Crystal record: MoTiGaC (P-3m1)

MoTiGaC was built from MoMnGaC (P-3m1) by replacing Mn by Cr, then replacing Cr by Ti.

Method
Our DFT code relaxed the cell in r2SCAN, with our DFT code's soft PAW datasets, plane waves to 500 eV, Gaussian smearing of 0.1 eV. That geometry also served for the hybrid HSE06 (our DFT code) and RPA@r2SCAN (VASP). A copy was also relaxed with PBEsol (our DFT code).

Computing times, on virtual CPUs of a shared AMD EPYC server
Method | k-points | One run
r2SCAN (our DFT code) | 16×16×3 | 44 s on 1 CPU
r2SCAN (VASP) | 16×16×3 | not given
PBEsol (our DFT code) | 16×16×3 | 33 s on 1 CPU
r2SCAN+rVV10 (our DFT code) | 16×16×3 | 74 s on 2 CPUs
HSE06 (our DFT code) | 13×13×3 | 36 s on 8 CPUs
RPA@r2SCAN (VASP) | n/a | not given
PBEsol+DMFT (w2dynamics) | 14×14×4 | not given
One run is the wall time to compute the 8-atom cell from scratch, at fixed geometry with those k-points, plus any analysis of its bands, orbitals and charges, which differs between methods. The RPA's time for a cell covers about twenty starts of its program, on the primitive cell and several k-meshes, which count as one run. DMFT's k-points and times are for primitive cells, which can have fewer atoms, and one run covers its bands and all the iterations of its loop.

The formation energy's elemental references include diamond-cubic C. The RPA's numerical error is about 5 meV per atom in a crystal with a clear gap and 15 in one without, or at times three times that, so it doesn't resolve smaller differences. HSE06 tends to make a metal's bands too wide and its moments too large, so a GGA is often nearer to measurement. The density of states is a broadened average over interpolated bands, and can be 20% or more from the value at the Fermi level itself.

Structure
The crystal is trigonal (P-3m1). Its primitive cell in POSCAR format:
MoTiGaC
1.0
3.0623 0 0
-1.5311 2.652 0
0 0 13.1748
C Ti Ga Mo
2 2 2 2
Direct
0 0 0
0 0 0.5
0.3333 0.6667 0.413
0.6667 0.3333 0.587
0.3333 0.6667 0.7519
0.6667 0.3333 0.2481
0.3333 0.6667 0.0879
0.6667 0.3333 0.9121

Stability
At 0 K, PBEsol finds no imaginary vibration at the zone centre.

Properties
Property | Method and value
Formation energy (eV/atom) | r2SCAN gives −0.549, PBEsol gives −0.544, RPA@r2SCAN gives −0.500
Volume per atom (Å³) | r2SCAN gives 13.37, PBEsol gives 13.12
Bulk modulus (GPa) | PBEsol gives 180
Density of states at E_F (states/eV per atom) | r2SCAN gives 0.29, HSE06 gives 0.21, PBEsol gives 0.30
Shear modulus (GPa) | PBEsol gives 122
Debye temperature from elasticity (K) | PBEsol gives 579

It has no band gap in r2SCAN, and the states at the Fermi level are mainly Mo d and Ti d. It has none in HSE06 either. Dynamical mean-field theory (PBEsol+DMFT in w2dynamics; U = 3.2 eV and J = 0.53 eV on Mo d; U = 3.7 eV and J = 0.57 eV on Ti d) describes the paramagnet at 600 K. Such results depend on U and J. The paramagnet is a Fermi liquid. It has a mass enhancement of 1.1 and no large unscreened d moment.